Relaxed structures: SbTe

In SbTe, every Te atom was replaced by S or Se. Each began in the structure of SbTe, and the atoms and the lattice relaxed within its symmetry.

SbTe (P-3m1), relaxed in rev-vdW-DF2 (VASP):
{"group": "P-3m1", "cell": {"a": 4.334, "c": 23.906}, "sites": [["Sb", "2c", 0, 0, 0.1278], ["Sb", "2d", "1/3", "2/3", 0.4673], ["Sb", "2d", "1/3", "2/3", 0.7072], ["Te", "2c", 0, 0, 0.3647], ["Te", "2d", "1/3", "2/3", 0.2106], ["Te", "2d", "1/3", "2/3", 0.9436]]}

SbTe (P-3m1), relaxed in optB88-vdW (CP2K):
{"group": "P-3m1", "cell": {"a": 4.41, "c": 24.648}, "sites": [["Sb", "2c", 0, 0, 0.1274], ["Sb", "2d", "1/3", "2/3", 0.4686], ["Sb", "2d", "1/3", "2/3", 0.709], ["Te", "2c", 0, 0, 0.3609], ["Te", "2d", "1/3", "2/3", 0.2096], ["Te", "2d", "1/3", "2/3", 0.9421]]}

SbS (P-3m1), relaxed in rev-vdW-DF2 (VASP):
{"group": "P-3m1", "cell": {"a": 3.994, "c": 22.047}, "sites": [["S", "2c", 0, 0, 0.3475], ["S", "2d", "1/3", "2/3", 0.2034], ["S", "2d", "1/3", "2/3", 0.9407], ["Sb", "2c", 0, 0, 0.1223], ["Sb", "2d", "1/3", "2/3", 0.4615], ["Sb", "2d", "1/3", "2/3", 0.7177]]}

SbS (P-3m1), relaxed in optB88-vdW (CP2K):
{"group": "P-3m1", "cell": {"a": 4.058, "c": 22.324}, "sites": [["S", "2c", 0, 0, 0.3454], ["S", "2d", "1/3", "2/3", 0.2014], ["S", "2d", "1/3", "2/3", 0.9431], ["Sb", "2c", 0, 0, 0.1198], ["Sb", "2d", "1/3", "2/3", 0.4624], ["Sb", "2d", "1/3", "2/3", 0.7193]]}

SbSe (P-3m1), relaxed in rev-vdW-DF2 (VASP):
{"group": "P-3m1", "cell": {"a": 4.119, "c": 22.708}, "sites": [["Sb", "2c", 0, 0, 0.1236], ["Sb", "2d", "1/3", "2/3", 0.4638], ["Sb", "2d", "1/3", "2/3", 0.7139], ["Se", "2c", 0, 0, 0.3548], ["Se", "2d", "1/3", "2/3", 0.2055], ["Se", "2d", "1/3", "2/3", 0.9439]]}

SbSe (P-3m1), relaxed in optB88-vdW (CP2K):
{"group": "P-3m1", "cell": {"a": 4.183, "c": 23.241}, "sites": [["Sb", "2c", 0, 0, 0.1224], ["Sb", "2d", "1/3", "2/3", 0.4649], ["Sb", "2d", "1/3", "2/3", 0.7158], ["Se", "2c", 0, 0, 0.3513], ["Se", "2d", "1/3", "2/3", 0.204], ["Se", "2d", "1/3", "2/3", 0.9439]]}

SbSe (P-3m1), held on the lattice of SbTe, relaxed in rev-vdW-DF2 (VASP):
{"group": "P-3m1", "cell": {"a": 4.34, "c": 23.763}, "sites": [["Sb", "2c", 0, 0, 0.1554], ["Sb", "2d", "1/3", "2/3", 0.4672], ["Sb", "2d", "1/3", "2/3", 0.6954], ["Se", "2c", 0, 0, 0.3663], ["Se", "2d", "1/3", "2/3", 0.2313], ["Se", "2d", "1/3", "2/3", 0.9042]]}

SbSe (P-3m1), held on the lattice of SbTe, relaxed in optB88-vdW (CP2K):
{"group": "P-3m1", "cell": {"a": 4.414, "c": 24.516}, "sites": [["Sb", "2c", 0, 0, 0.1557], ["Sb", "2d", "1/3", "2/3", 0.4684], ["Sb", "2d", "1/3", "2/3", 0.6962], ["Se", "2c", 0, 0, 0.3639], ["Se", "2d", "1/3", "2/3", 0.2313], ["Se", "2d", "1/3", "2/3", 0.9025]]}
